Relaxed structures: CuZr

The crystal structure of CuZr was changed from Cm to P21/m, CsCl type or CuPt type. The composition was held, and the atoms and the lattice relaxed within each structure's symmetry.

CuZr (Pm-3m), spin-polarized, unstable to distortion according to a learned potential, relaxed in PBEsol:
{"group": "Pm-3m", "cell": {"a": 3.225}, "sites": [["Cu", "1a", 0, 0, 0], ["Zr", "1b", 0.5, 0.5, 0.5]]}
